Relaxed structures from a DFT study of interstitial Ru in ZnSe (F-43m)

They can include metastable forms and reference structures, such as a clean host or a free molecule. Learned potentials proposed many of the starting structures, and made any amorphous part.

A periodic cell (RuSe64Zn64, charge +1, net moment 1 μB), relaxed in r2SCAN:
129
Lattice="-11.333 0 11.333 0 11.333 11.333 -11.333 11.333 0" pbc="T T T"
Zn -0.01 0.019 0.01
Zn -2.826 2.825 0.008
Zn -2.824 0.02 2.823
Zn -0.008 2.825 2.825
Zn -5.657 2.876 2.809
Zn -8.498 5.678 2.825
Zn -5.669 8.49 2.824
Zn -8.512 11.296 2.81
Se -4.243 4.269 4.245
Se -7.083 7.082 4.244
Se -9.924 9.894 4.245
Se -12.749 12.751 4.256
Zn -5.633 0.114 5.633
Zn -8.531 14.061 5.636
Zn -8.504 2.878 5.664
Zn -2.807 2.876 5.657
Zn -11.346 5.679 5.67
Zn -5.663 5.681 5.665
Zn -8.504 8.489 5.664
Zn -2.819 8.489 5.671
Zn -11.359 11.296 5.655
Zn -5.663 11.291 5.664
Se -7.083 4.271 7.084
Se -9.927 7.082 7.083
Se -4.24 7.081 7.084
Se -12.786 9.884 7.079
Se -7.083 9.892 7.084
Se -9.938 12.693 7.086
Se -15.56 12.804 7.088
Se -12.712 15.612 7.083
Zn -8.534 0.115 8.534
Zn -11.361 2.877 8.509
Zn -5.663 2.878 8.503
Zn -8.504 5.681 8.502
Zn -2.821 5.678 8.497
Zn -11.348 8.49 8.496
Zn -5.663 8.488 8.502
Zn -16.965 8.718 8.54
Zn -8.504 11.291 8.503
Zn -2.807 11.295 8.512
Zn -14.15 11.364 8.474
Zn -11.352 14.13 8.475
Zn -5.636 14.061 8.532
Zn -8.546 16.783 8.549
Se -9.923 4.269 9.922
Se -12.778 7.071 9.902
Se -7.083 7.082 9.924
Se -9.925 9.886 9.924
Se -4.242 9.893 9.923
Se -12.751 12.744 9.924
Se -7.087 12.692 9.938
Se -18.411 12.804 9.94
Se -15.573 15.607 9.925
Se -12.722 18.422 9.907
Se -15.545 9.979 9.957
Se -9.957 15.505 9.961
Zn -11.34 5.678 11.337
Zn -5.669 5.678 11.342
Zn -14.159 8.487 11.341
Zn -8.498 8.49 11.343
Zn -11.329 11.322 11.328
Zn -14.171 14.173 11.328
Zn -11.341 17.007 11.343
Zn -14.159 19.826 11.34
Zn -8.51 2.876 11.357
Zn -5.655 11.295 11.357
Zn -17.026 11.364 11.351
Zn -8.474 14.13 11.354
Se -12.75 4.251 12.75
Se -15.596 7.071 12.726
Se -18.419 9.884 12.718
Se -15.575 12.744 12.749
Se -4.257 12.751 12.749
Se -7.083 15.612 12.717
Se -9.906 18.423 12.727
Se -9.903 7.071 12.774
Se -12.75 9.909 12.75
Se -7.08 9.884 12.782
Se -9.924 12.744 12.752
Se -21.243 12.751 12.751
Se -18.416 15.611 12.784
Se -12.749 15.58 12.751
Se -15.593 18.422 12.774
Se -12.75 21.251 12.75
Zn -8.474 11.364 14.149
Zn -17.026 14.13 14.146
Zn -14.161 5.677 14.162
Zn -11.341 8.487 14.158
Zn -14.171 11.322 14.172
Zn -11.329 14.173 14.172
Zn -19.845 16.994 14.22
Zn -14.159 17.008 14.158
Zn -16.981 19.842 14.216
Zn -11.341 19.827 14.16
Se -9.954 9.978 15.545
Se -15.541 15.505 15.541
Se -12.722 7.071 15.597
Se -15.573 9.886 15.577
Se -18.413 12.692 15.563
Se -12.748 12.743 15.577
Se -7.089 12.804 15.561
Se -21.237 15.544 15.593
Se -9.927 15.608 15.576
Se -12.777 18.423 15.594
Se -15.594 21.291 15.59
Se -18.406 18.412 15.693
Zn -8.535 8.716 16.959
Zn -11.35 11.363 17.027
Zn -14.147 14.129 17.026
Zn -16.955 16.782 16.951
Zn -22.607 16.994 16.988
Zn -14.222 19.844 16.978
Se -12.713 9.883 18.422
Se -15.561 12.692 18.415
Se -9.94 12.804 18.412
Se -18.416 15.425 18.418
Se -12.788 15.613 18.417
Se -21.135 18.412 18.427
Ru -18.417 18.42 18.416
Se -15.699 18.414 18.406
Se -18.417 21.413 18.416
Zn -14.228 16.996 19.843
Zn -22.611 19.842 19.855
Se -18.425 18.413 21.14
Se -12.75 12.751 21.244
Se -15.595 15.544 21.24
Se -21.239 21.291 21.242
Zn -16.989 16.995 22.612
Zn -19.852 19.842 22.617

A periodic cell (RuSe27Zn27, charge +2), relaxed in HSE06:
55
Lattice="-8.4998 0 8.4998 0 8.4998 8.4998 -8.4998 8.4998 0" pbc="T T T"
Zn -5.698 5.698 0
Zn -2.805 0.003 2.807
Zn -5.659 2.843 2.844
Zn -8.504 5.698 2.805
Zn -2.841 5.66 2.843
Se -7.074 7.071 4.247
Se -4.25 4.245 4.253
Se -9.92 9.918 4.253
Zn -8.502 8.494 5.614
Zn -5.693 0.001 5.695
Zn -2.842 2.844 5.66
Zn -5.66 5.66 5.661
Zn -8.498 14.198 5.699
Zn -11.198 5.808 5.802
Zn -5.815 11.191 5.816
Se -7.074 4.237 7.077
Se -4.243 7.072 7.076
Se -12.749 9.918 7.081
Se -9.92 12.744 7.082
Se -9.844 7.134 7.159
Se -7.148 9.829 7.156
Zn -8.502 0.012 8.5
Zn -8.499 5.596 8.503
Zn -11.39 8.494 8.5
Zn -5.607 8.494 8.505
Zn -14.185 11.315 8.513
Zn -8.5 11.378 8.502
Zn -11.304 14.198 8.504
Se -7.152 7.135 9.848
Se -9.924 4.237 9.928
Se -12.756 7.071 9.929
Se -9.847 9.83 9.852
Se -15.588 9.911 9.913
Se -4.248 9.919 9.925
Se -7.078 12.745 9.924
Se -9.908 15.59 9.91
Se -12.733 12.741 10.027
Zn -5.799 5.808 11.204
Zn -11.187 11.192 11.185
Zn -14.19 8.515 11.313
Zn -16.988 11.316 11.317
Zn -8.497 8.494 11.393
Se -10.026 12.744 12.736
Se -9.924 7.072 12.758
Se -7.077 9.918 12.754
Se -12.751 10.025 12.751
Se -15.474 12.741 12.769
Ru -12.751 12.752 12.751
Se -12.746 15.475 12.754
Zn -11.314 8.518 14.187
Zn -8.514 11.317 14.184
Se -12.765 12.744 15.477
Se -9.912 9.912 15.589
Se -15.592 15.591 15.594
Zn -11.317 11.318 16.987

A periodic cell (RuSe27Zn27, charge +1, net moment 1 μB), relaxed in HSE06:
55
Lattice="-8.4998 0 8.4998 0 8.4998 8.4998 -8.4998 8.4998 0" pbc="T T T"
Zn -2.8 0.128 2.802
Zn -5.679 2.871 2.826
Zn -2.819 5.637 2.825
Zn -5.696 8.388 2.806
Se -4.249 4.247 4.253
Se -7.121 7.016 4.255
Se -9.876 9.974 4.261
Zn -8.503 8.495 5.624
Zn -5.701 0.127 5.701
Zn -2.822 2.87 5.677
Zn -5.682 5.637 5.678
Zn -11.306 5.892 5.705
Zn -2.803 8.386 5.699
Zn -5.71 11.108 5.718
Se -7.098 4.216 7.095
Se -4.255 7.014 7.12
Se -9.875 7.122 7.128
Se -7.122 9.846 7.129
Se -12.738 9.974 7.122
Se -9.898 12.765 7.099
Zn -8.5 0.014 8.501
Zn -8.5 5.626 8.502
Zn -11.379 8.495 8.499
Zn -5.619 8.494 8.505
Zn -8.499 11.355 8.502
Zn -14.181 11.346 8.566
Zn -11.308 14.163 8.561
Se -9.901 4.216 9.91
Se -12.743 7.015 9.886
Se -7.123 7.122 9.878
Se -9.874 9.847 9.879
Se -15.564 9.875 9.935
Se -4.26 9.976 9.883
Se -7.1 12.768 9.906
Se -9.931 15.625 9.928
Se -12.731 12.74 10.043
Zn -5.696 5.886 11.298
Zn -11.292 11.107 11.286
Zn -16.925 11.346 11.322
Zn -8.569 14.166 11.308
Zn -8.496 8.494 11.381
Se -7.123 9.976 12.744
Se -10.053 12.745 12.733
Se -9.876 7.014 12.751
Se -12.748 9.748 12.754
Se -15.447 12.74 12.772
Ru -12.751 12.755 12.751
Se -12.751 15.751 12.75
Zn -8.578 11.349 14.179
Zn -16.931 14.163 14.195
Se -12.766 12.744 15.46
Se -9.935 9.876 15.57
Se -15.569 15.625 15.575
Zn -11.32 11.348 16.935
Zn -14.192 14.165 16.942

A periodic cell (RuSe27Zn27, net moment 2 μB), relaxed in HSE06:
55
Lattice="-8.4998 0 8.4998 0 8.4998 8.4998 -8.4998 8.4998 0" pbc="T T T"
Zn -5.668 2.835 2.833
Zn -11.33 8.498 2.833
Zn -8.493 11.33 2.837
Se -7.079 7.072 4.241
Se -9.918 9.914 4.245
Se -4.249 4.244 4.251
Zn -8.499 8.498 5.637
Zn -2.833 2.836 5.669
Zn -11.269 5.744 5.732
Zn -5.667 5.67 5.669
Zn -14.17 8.498 5.672
Zn -5.74 11.271 5.738
Zn -8.492 14.167 5.674
Se -7.076 4.231 7.08
Se -9.878 7.108 7.122
Se -4.236 7.072 7.083
Se -12.757 9.913 7.084
Se -7.114 9.872 7.12
Se -9.916 12.75 7.085
Zn -8.5 0.004 8.501
Zn -8.501 5.627 8.502
Zn -11.365 8.497 8.503
Zn -5.633 8.498 8.502
Zn -14.166 11.33 8.509
Zn -8.499 11.358 8.503
Zn -11.327 14.167 8.51
Se -9.923 4.229 9.926
Se -12.763 7.073 9.923
Se -7.118 7.108 9.882
Se -15.583 9.911 9.919
Se -9.883 9.872 9.888
Se -4.239 9.915 9.921
Se -12.75 12.749 9.9
Se -7.081 12.752 9.921
Se -9.915 15.582 9.918
Zn -11.333 5.671 11.334
Zn -5.732 5.742 11.271
Zn -14.168 8.51 11.335
Zn -11.263 11.272 11.263
Zn -8.509 14.168 11.33
Zn -8.5 8.497 11.368
Se -9.919 7.073 12.766
Se -12.749 9.896 12.752
Se -7.081 9.915 12.762
Se -15.602 12.748 12.752
Se -9.897 12.749 12.752
Ru -12.751 12.764 12.75
Se -12.75 15.603 12.752
Zn -11.333 8.509 14.169
Zn -8.508 11.332 14.168
Se -9.915 9.91 15.586
Se -12.75 12.749 15.603
Se -15.584 15.582 15.586
Zn -11.334 11.332 16.992
Zn -14.172 14.168 16.993

A periodic cell (RuSe27Zn27, charge -1, net moment 1 μB), relaxed in HSE06:
55
Lattice="-8.4998 0 8.4998 0 8.4998 8.4998 -8.4998 8.4998 0" pbc="T T T"
Zn -2.747 0.015 2.746
Se -4.204 4.208 4.21
Se -7.058 7.005 4.202
Se -9.858 9.875 4.225
Zn -5.633 0.059 5.63
Zn -5.63 5.622 5.634
Zn -11.191 5.69 5.567
Zn -8.461 8.421 5.626
Zn -11.288 11.312 5.643
Zn -5.777 11.142 5.757
Se -7.048 4.205 7.055
Se -4.201 7.009 7.064
Se -9.872 7.082 7.069
Se -7.142 9.798 7.142
Se -12.689 9.894 7.07
Se -9.85 12.697 7.056
Zn -14.127 5.655 8.511
Zn -8.455 5.653 8.464
Zn -5.622 8.429 8.465
Zn -11.214 8.544 8.536
Zn -14.104 11.323 8.474
Zn -11.27 14.103 8.465
Zn -8.565 11.219 8.563
Se -9.87 4.212 9.881
Se -12.696 7.076 9.891
Se -7.058 7.083 9.881
Se -15.518 9.848 9.857
Se -4.217 9.883 9.861
Se -12.663 12.692 9.862
Se -7.054 12.695 9.851
Se -9.857 15.547 9.859
Se -10.012 9.994 10.015
Zn -5.562 5.676 11.193
Zn -8.533 8.544 11.215
Zn -16.976 11.224 11.227
Zn -11.293 5.653 11.296
Zn -14.127 8.433 11.303
Zn -5.64 11.315 11.29
Zn -8.462 14.103 11.267
Zn -12.265 12.109 12.272
Se -15.763 12.88 12.505
Se -9.891 7.08 12.7
Se -7.068 9.899 12.692
Se -9.858 12.703 12.671
Se -12.703 15.693 12.699
Se -12.811 9.765 12.807
Ru -13.757 13.43 13.77
Zn -8.513 5.658 14.126
Zn -11.307 8.439 14.128
Zn -8.473 11.328 14.106
Se -9.855 9.853 15.52
Se -15.515 15.541 15.516
Se -12.501 12.88 15.766
Zn -16.936 16.954 16.933
Zn -11.22 11.233 16.98

A periodic cell (RuSe27Zn27, charge +4), relaxed in HSE06:
55
Lattice="-8.4998 0 8.4998 0 8.4998 8.4998 -8.4998 8.4998 0" pbc="T T T"
Zn -0.188 0.188 0.16
Zn -2.601 2.59 0.234
Zn -5.651 5.659 0.247
Zn -2.679 0.187 2.654
Zn -0.183 2.693 2.657
Zn -5.654 2.872 2.887
Zn -2.882 5.649 2.888
Zn -8.45 5.65 2.888
Zn -5.664 8.45 2.888
Se -4.239 4.228 4.287
Se -7.062 7.052 4.276
Se -9.898 9.901 4.308
Zn -5.65 0.316 5.69
Zn -8.449 2.872 5.68
Zn -2.844 2.851 5.686
Zn -5.659 5.647 5.679
Zn -11.089 5.658 5.687
Zn -0.295 5.667 5.69
Zn -8.448 8.449 5.678
Zn -2.884 8.437 5.674
Zn -5.659 11.09 5.678
Se -7.051 4.227 7.097
Se -4.242 7.036 7.093
Se -9.87 7.097 7.13
Se -7.096 9.867 7.123
Se -9.914 12.691 7.144
Se -12.682 9.919 7.157
Zn -5.655 2.85 8.495
Zn -8.448 5.648 8.456
Zn -2.85 5.649 8.488
Zn -5.658 8.437 8.454
Zn -11.289 8.476 8.549
Zn -8.467 11.299 8.539
Se -9.938 4.309 9.9
Se -7.118 7.102 9.899
Se -15.534 9.902 9.94
Se -9.907 9.915 9.929
Se -4.318 9.917 9.899
Se -12.695 12.69 9.923
Se -9.905 15.52 9.933
Se -12.709 7.098 9.967
Se -7.091 12.706 9.963
Zn -5.65 5.663 11.044
Zn -8.517 8.515 11.317
Zn -11.299 11.299 11.368
Se -9.938 7.102 12.715
Se -12.716 9.867 12.738
Se -7.113 9.926 12.721
Se -9.875 12.705 12.745
Se -15.534 12.689 12.804
Se -12.676 15.546 12.792
Ru -14.493 14.508 13.844
Se -13.12 13.111 15.215
Se -9.938 9.916 15.514
Se -15.546 15.547 15.659

A periodic cell (RuSe27Zn27, charge -2), relaxed in HSE06:
55
Lattice="-8.4998 0 8.4998 0 8.4998 8.4998 -8.4998 8.4998 0" pbc="T T T"
Zn -2.715 0.04 2.725
Se -4.201 4.207 4.208
Se -7.059 7.001 4.199
Se -9.837 9.882 4.227
Zn -5.628 0.06 5.623
Zn -5.633 5.623 5.638
Zn -8.474 8.403 5.638
Zn -11.282 11.303 5.641
Zn -5.799 11.188 5.787
Se -9.894 7.044 7.044
Se -7.054 4.208 7.058
Se -4.198 7.007 7.067
Se -7.141 9.768 7.146
Se -12.689 9.896 7.075
Se -9.847 12.689 7.061
Zn -14.131 5.649 8.502
Zn -8.474 5.652 8.483
Zn -5.63 8.413 8.486
Zn -11.206 8.516 8.52
Zn -14.093 11.341 8.483
Zn -11.274 14.091 8.466
Zn -8.557 11.196 8.557
Se -4.21 9.889 9.848
Se -7.056 12.688 9.848
Se -9.842 15.547 9.845
Se -9.867 4.173 9.881
Se -7.034 7.045 9.903
Se -12.697 7.07 9.895
Se -15.509 9.85 9.857
Se -12.651 12.694 9.862
Se -10.005 9.966 10.006
Zn -8.517 8.517 11.206
Zn -11.273 5.639 11.276
Zn -14.115 8.43 11.306
Zn -16.924 11.241 11.27
Zn -5.636 11.306 11.285
Zn -8.463 14.091 11.27
Zn -14 14.182 11.294
Zn -12.315 12.106 12.316
Se -15.793 12.932 12.496
Se -9.895 7.076 12.701
Se -7.075 9.902 12.691
Se -9.863 12.709 12.656
Se -12.681 15.79 12.667
Se -12.829 9.744 12.824
Ru -13.765 13.431 13.769
Zn -11.294 14.2 14.003
Zn -8.508 5.652 14.131
Zn -11.311 8.438 14.115
Zn -8.486 11.349 14.092
Se -9.857 9.857 15.51
Se -15.511 15.546 15.511
Se -12.495 12.929 15.791
Zn -11.26 11.251 16.932
Zn -16.926 16.966 16.922

A periodic cell (RuSe27Zn27, charge +3, net moment 1 μB), relaxed in HSE06:
55
Lattice="-8.4998 0 8.4998 0 8.4998 8.4998 -8.4998 8.4998 0" pbc="T T T"
Zn 0 0 0.002
Zn -2.798 2.804 0.007
Zn -5.718 5.719 0.024
Zn -2.792 0.026 2.793
Zn -0.011 2.801 2.799
Zn -8.478 5.718 2.786
Zn -2.845 5.659 2.848
Zn -5.652 2.851 2.85
Se -4.249 4.25 4.253
Se -7.069 7.078 4.253
Se -9.924 9.921 4.26
Zn -8.516 8.486 5.604
Zn -5.71 0.027 5.71
Zn -8.491 2.803 5.705
Zn -2.849 2.851 5.653
Zn -5.654 5.659 5.657
Zn -0.023 5.717 5.716
Zn -11.186 5.828 5.807
Zn -5.881 11.204 5.876
Se -7.071 4.247 7.075
Se -4.247 7.079 7.071
Se -12.743 9.922 7.078
Se -9.92 12.736 7.082
Se -9.84 7.131 7.165
Se -7.164 9.799 7.172
Zn -5.705 2.801 8.492
Zn -8.499 5.585 8.503
Zn -2.784 5.719 8.479
Zn -11.402 8.487 8.488
Zn -5.596 8.486 8.518
Zn -8.501 11.379 8.502
Se -7.158 7.133 9.842
Se -9.833 9.8 9.837
Se -9.927 4.246 9.93
Se -12.751 7.077 9.934
Se -15.599 9.913 9.904
Se -4.254 9.924 9.927
Se -7.078 12.736 9.923
Se -9.911 15.589 9.915
Se -12.731 12.727 10.045
Zn -11.12 11.208 11.126
Zn -5.81 5.824 11.195
Zn -14.215 8.511 11.288
Zn -8.485 8.486 11.403
Se -7.075 9.922 12.746
Se -10.037 12.728 12.738
Se -9.93 7.079 12.753
Se -12.751 10.093 12.751
Se -15.46 12.726 12.77
Ru -12.749 12.692 12.754
Se -12.749 15.451 12.754
Zn -11.289 8.517 14.211
Se -12.767 12.73 15.457
Se -9.9 9.913 15.601
Se -15.588 15.588 15.589

A periodic cell (RuSe27Zn27, charge +3, net moment 1 μB), relaxed in DD-RSH-CAM:
55
Lattice="-8.4998 0 8.4998 0 8.4998 8.4998 -8.4998 8.4998 0" pbc="T T T"
Zn -0.001 0.001 0.002
Zn -5.664 2.848 2.837
Se -7.073 7.073 4.239
Se -9.924 9.915 4.249
Se -4.25 4.241 4.253
Zn -8.509 8.497 5.611
Zn -2.837 2.847 5.666
Zn -5.661 5.683 5.664
Zn -11.2 5.819 5.8
Zn -5.839 11.197 5.838
Se -7.069 4.228 7.073
Se -4.234 7.073 7.075
Se -12.754 9.915 7.077
Se -9.919 12.744 7.082
Se -9.839 7.131 7.165
Se -7.159 9.808 7.167
Zn -8.499 5.597 8.503
Zn -11.395 8.497 8.493
Zn -5.603 8.496 8.512
Zn -14.173 11.322 8.523
Zn -8.5 11.381 8.502
Zn -11.308 14.19 8.512
Se -7.159 7.133 9.842
Se -9.837 9.808 9.841
Se -9.929 4.227 9.933
Se -12.764 7.072 9.93
Se -15.594 9.91 9.908
Se -4.243 9.916 9.928
Se -7.08 12.745 9.922
Se -9.912 15.586 9.915
Se -12.736 12.737 10.038
Zn -5.798 5.815 11.203
Zn -11.162 11.198 11.163
Zn -11.338 5.683 11.34
Zn -14.181 8.543 11.321
Zn -16.979 11.323 11.329
Zn -8.511 14.191 11.31
Zn -11.318 16.991 11.321
Zn -8.49 8.497 11.396
Se -10.037 12.739 12.739
Se -9.927 7.073 12.767
Se -7.074 9.916 12.758
Se -12.751 10.049 12.75
Se -15.463 12.737 12.766
Ru -12.749 12.724 12.752
Se -12.749 15.464 12.754
Zn -11.322 8.547 14.179
Zn -8.522 11.326 14.174
Zn -16.989 14.19 14.193
Zn -14.182 16.991 14.183
Se -12.763 12.74 15.464
Se -9.906 9.911 15.595
Se -15.587 15.586 15.589
Zn -11.328 11.326 16.978
Zn -14.192 14.191 16.99

A periodic cell (RuSe27Zn27, charge +2), relaxed in DD-RSH-CAM:
55
Lattice="-8.4998 0 8.4998 0 8.4998 8.4998 -8.4998 8.4998 0" pbc="T T T"
Zn -5.659 2.842 2.843
Zn -2.84 5.66 2.843
Zn -11.31 8.497 2.813
Se -7.074 7.071 4.245
Se -4.25 4.246 4.253
Se -9.922 9.92 4.252
Zn -8.502 8.494 5.61
Zn -2.842 2.843 5.661
Zn -5.66 5.66 5.661
Zn -11.188 5.816 5.812
Zn -5.821 11.183 5.823
Se -7.073 4.235 7.075
Se -4.241 7.071 7.075
Se -12.751 9.919 7.079
Se -9.921 12.746 7.08
Se -9.835 7.143 7.168
Se -7.154 9.824 7.162
Zn -8.502 0.012 8.5
Zn -8.499 5.59 8.503
Zn -11.394 8.494 8.5
Zn -5.603 8.494 8.505
Zn -14.18 11.319 8.517
Zn -8.5 11.38 8.502
Zn -11.308 14.192 8.508
Se -7.161 7.145 9.839
Se -9.841 9.824 9.846
Se -9.925 4.235 9.929
Se -12.757 7.071 9.929
Se -15.588 9.913 9.914
Se -4.246 9.92 9.926
Se -7.078 12.747 9.925
Se -9.909 15.59 9.911
Se -12.735 12.744 10.039
Zn -5.809 5.816 11.194
Zn -11.18 11.184 11.178
Zn -14.186 8.518 11.316
Zn -16.984 11.319 11.322
Zn -8.508 14.192 11.309
Zn -8.497 8.494 11.397
Se -10.038 12.746 12.737
Se -9.925 7.071 12.76
Se -7.076 9.919 12.755
Se -12.751 10.037 12.75
Se -15.461 12.743 12.768
Ru -12.75 12.751 12.752
Se -12.746 15.463 12.754
Zn -11.317 8.52 14.183
Zn -8.517 11.32 14.179
Zn -16.993 14.192 14.195
Zn -14.188 16.994 14.19
Se -12.764 12.746 15.465
Se -9.914 9.914 15.588
Se -15.591 15.591 15.593
Zn -11.322 11.321 16.984
Zn -14.194 14.193 16.995

A periodic cell (RuSe27Zn27, charge +1, net moment 1 μB), relaxed in DD-RSH-CAM:
55
Lattice="-8.4998 0 8.4998 0 8.4998 8.4998 -8.4998 8.4998 0" pbc="T T T"
Zn -2.802 0.127 2.804
Zn -5.68 2.871 2.826
Zn -2.818 5.636 2.825
Zn -5.695 8.385 2.808
Se -4.249 4.248 4.253
Se -7.122 7.014 4.255
Se -9.875 9.977 4.261
Zn -8.503 8.495 5.622
Zn -5.699 0.127 5.699
Zn -2.821 2.87 5.677
Zn -5.683 5.636 5.679
Zn -11.297 5.894 5.712
Zn -2.804 8.383 5.698
Zn -5.715 11.105 5.723
Se -7.098 4.214 7.095
Se -4.255 7.012 7.121
Se -9.869 7.128 7.135
Se -7.127 9.844 7.134
Se -12.738 9.977 7.122
Se -9.899 12.768 7.099
Zn -8.5 0.013 8.501
Zn -8.5 5.622 8.502
Zn -11.381 8.495 8.499
Zn -5.617 8.494 8.505
Zn -8.499 11.357 8.502
Zn -14.179 11.349 8.57
Zn -11.31 14.157 8.566
Se -9.901 4.214 9.91
Se -12.742 7.013 9.884
Se -7.13 7.128 9.871
Se -9.869 9.844 9.874
Se -15.562 9.875 9.936
Se -4.26 9.979 9.882
Se -7.1 12.771 9.906
Se -9.933 15.626 9.929
Se -12.733 12.742 10.053
Zn -5.704 5.888 11.29
Zn -11.286 11.105 11.281
Zn -16.921 11.349 11.325
Zn -8.573 14.161 11.311
Zn -8.496 8.493 11.384
Se -7.124 9.979 12.744
Se -10.061 12.747 12.735
Se -9.875 7.012 12.751
Se -12.748 9.756 12.754
Se -15.439 12.742 12.77
Ru -12.75 12.753 12.751
Se -12.751 15.743 12.75
Zn -8.581 11.352 14.177
Zn -16.927 14.158 14.193
Se -12.765 12.746 15.451
Se -9.936 9.877 15.569
Se -15.567 15.626 15.574
Zn -11.323 11.351 16.931
Zn -14.189 14.16 16.938

A periodic cell (RuSe27Zn27, net moment 2 μB), relaxed in DD-RSH-CAM:
55
Lattice="-8.4998 0 8.4998 0 8.4998 8.4998 -8.4998 8.4998 0" pbc="T T T"
Zn -5.668 2.836 2.834
Zn -2.834 5.669 2.835
Zn -11.328 8.5 2.831
Zn -8.498 11.328 2.835
Se -7.081 7.075 4.248
Se -4.249 4.245 4.253
Se -9.918 9.913 4.252
Zn -8.499 8.497 5.642
Zn -2.833 2.836 5.669
Zn -11.27 5.742 5.732
Zn -5.667 5.669 5.668
Zn -14.171 8.5 5.674
Zn -5.738 11.272 5.737
Zn -8.497 14.168 5.675
Se -7.077 4.238 7.081
Se -9.881 7.106 7.121
Se -4.243 7.074 7.083
Se -12.75 9.913 7.083
Se -7.11 9.876 7.115
Se -9.915 12.744 7.087
Zn -8.501 0.005 8.501
Zn -8.499 5.63 8.502
Zn -11.361 8.497 8.502
Zn -5.637 8.497 8.502
Zn -14.166 11.328 8.505
Zn -2.834 11.33 8.499
Zn -8.5 11.352 8.502
Zn -11.326 14.168 8.505
Zn -5.673 14.169 8.498
Se -9.921 4.238 9.924
Se -12.754 7.075 9.921
Se -7.117 7.107 9.884
Se -15.584 9.911 9.918
Se -9.887 9.876 9.892
Se -4.248 9.914 9.923
Se -12.75 12.749 9.897
Se -7.083 12.746 9.919
Se -9.913 15.582 9.916
Zn -5.732 5.74 11.271
Zn -14.168 8.504 11.333
Zn -11.265 11.272 11.265
Zn -8.504 14.169 11.329
Zn -8.5 8.497 11.364
Se -9.918 7.074 12.757
Se -12.75 9.895 12.752
Se -7.079 9.914 12.754
Se -15.606 12.749 12.751
Se -9.895 12.749 12.753
Ru -12.751 12.763 12.75
Se -12.75 15.608 12.751
Zn -11.331 8.504 14.17
Zn -8.503 11.329 14.168
Se -9.916 9.912 15.586
Se -12.749 12.75 15.607
Se -15.586 15.582 15.588

A periodic cell (RuSe27Zn27, charge -1, net moment 1 μB), relaxed in DD-RSH-CAM:
55
Lattice="-8.4998 0 8.4998 0 8.4998 8.4998 -8.4998 8.4998 0" pbc="T T T"
Zn -2.748 0.016 2.748
Se -4.204 4.208 4.21
Se -7.059 7.004 4.201
Se -9.859 9.874 4.228
Zn -5.628 0.051 5.627
Zn -5.63 5.62 5.634
Zn -11.181 5.692 5.577
Zn -8.456 8.425 5.627
Zn -11.287 11.31 5.643
Zn -5.775 11.168 5.755
Se -7.049 4.205 7.055
Se -4.2 7.008 7.065
Se -9.869 7.093 7.081
Se -7.145 9.813 7.145
Se -12.689 9.892 7.067
Se -9.845 12.697 7.053
Zn -14.117 5.645 8.499
Zn -8.455 5.651 8.465
Zn -5.623 8.433 8.46
Zn -11.216 8.554 8.548
Zn -14.102 11.32 8.475
Zn -11.265 14.1 8.467
Zn -8.577 11.219 8.576
Se -7.05 12.695 9.846
Se -9.87 4.212 9.881
Se -12.696 7.071 9.886
Se -7.069 7.095 9.879
Se -15.517 9.845 9.852
Se -4.22 9.883 9.862
Se -12.657 12.685 9.866
Se -9.856 15.55 9.858
Se -10.04 10.02 10.043
Zn -5.571 5.678 11.184
Zn -8.545 8.554 11.217
Zn -16.98 11.217 11.223
Zn -11.292 5.65 11.295
Zn -14.127 8.431 11.3
Zn -5.639 11.314 11.29
Zn -8.463 14.1 11.263
Zn -12.273 12.118 12.281
Se -15.749 12.853 12.5
Se -9.887 7.076 12.7
Se -7.065 9.897 12.691
Se -9.861 12.698 12.665
Se -12.697 15.685 12.692
Se -12.817 9.771 12.813
Ru -13.769 13.467 13.782
Zn -8.501 5.647 14.117
Zn -11.305 8.438 14.129
Zn -8.473 11.325 14.104
Se -9.851 9.85 15.518
Se -15.511 15.537 15.512
Se -12.497 12.852 15.75
Zn -16.932 16.948 16.929
Zn -11.215 11.226 16.984

A periodic cell (RuSe27Zn27, charge -2), relaxed in DD-RSH-CAM:
55
Lattice="-8.4998 0 8.4998 0 8.4998 8.4998 -8.4998 8.4998 0" pbc="T T T"
Zn -2.714 0.044 2.725
Se -4.201 4.207 4.208
Se -7.062 6.998 4.197
Se -9.834 9.883 4.23
Zn -5.625 0.048 5.62
Zn -5.632 5.622 5.638
Zn -8.469 8.406 5.64
Zn -11.281 11.301 5.64
Zn -5.791 11.217 5.779
Se -7.054 4.207 7.058
Se -4.196 7.004 7.07
Se -9.892 7.054 7.052
Se -7.14 9.784 7.146
Se -12.69 9.893 7.072
Se -9.843 12.688 7.058
Zn -14.124 5.641 8.491
Zn -8.475 5.65 8.484
Zn -5.631 8.416 8.482
Zn -11.208 8.525 8.53
Zn -14.091 11.34 8.484
Zn -11.27 14.087 8.47
Zn -8.567 11.195 8.567
Se -4.212 9.892 9.846
Se -7.053 12.687 9.844
Se -9.842 15.55 9.844
Se -9.866 4.173 9.881
Se -12.697 7.065 9.89
Se -7.042 7.054 9.901
Se -15.507 9.848 9.854
Se -12.644 12.685 9.87
Se -10.029 9.988 10.03
Zn -8.527 8.526 11.208
Zn -11.272 5.635 11.275
Zn -14.117 8.427 11.303
Zn -16.924 11.238 11.266
Zn -5.635 11.305 11.285
Zn -8.466 14.087 11.266
Zn -14.008 14.183 11.289
Zn -12.328 12.113 12.33
Se -15.775 12.908 12.499
Se -9.871 12.701 12.65
Se -9.891 7.071 12.701
Se -7.073 9.901 12.692
Se -12.674 15.78 12.66
Se -12.833 9.744 12.827
Ru -13.777 13.471 13.78
Zn -11.29 14.2 14.012
Zn -8.498 5.644 14.125
Zn -11.308 8.435 14.118
Zn -8.487 11.348 14.09
Se -9.854 9.854 15.507
Se -15.51 15.545 15.51
Se -12.499 12.904 15.772
Zn -11.256 11.249 16.931
Zn -16.925 16.963 16.92
